Crystal record: HfZrSO3 (Amm2)

HfZrSO3 was derived from HfZrO4 (Cmmm; itself made from ZrO2 by substitution) by replacing 25% of the O by S in an ordered pattern.

PBE: plane-wave DFT (GPAW), gave the structure
SevenNet-0: machine-learned potential, relaxed for itself

Computing times, on virtual CPUs of a shared server
Method | k-points | One run
PBE (GPAW) | 8×8×12 | 4.6 min on 4 CPUs
TPSS (VASP) | 8×8×12 | not given
SevenNet-0 | n/a | under 1 s on 1 CPU
One run is the wall time to compute the 6-atom cell from scratch, at fixed geometry with those k-points, plus any analysis of its bands, orbitals and charges, which differs between methods.

The formation energy's elemental references include the S8 molecule.

{"space_group": "Amm2 (No. 38)", "abc_angstrom": [3.352, 6.782, 7.856], "angles": [90, 90, 90], "sites": [["S", "2a", 0, 0, 0.7021], ["O", "4e", 0.5, 0.1904, 0.0034], ["O", "2a", 0, 0, 0.2992], ["Zr", "2b", 0.5, 0, 0.4638], ["Hf", "2a", 0, 0, 0.0282]]}

Hf has 5 O at 2.12 to 2.13 and 1 S at 2.56 Å; Zr has 4 O at 2.12 and 2 S at 2.51 Å.

Property | PBE | SevenNet-0
Band gap (eV) | 1.41 | n/a
Formation energy (eV/atom) | −2.849 | −2.861
Volume per atom (Å³) | 14.88 | 15.07
Harmonic-mean hole mass (m_e) | 0.91 | n/a

In PBE the valence edge is mainly S p and O p; the conduction edge is mainly Zr d.

At 0 K, SevenNet-0 finds it unstable, with imaginary vibration at the zone centre (down to 70i cm⁻¹).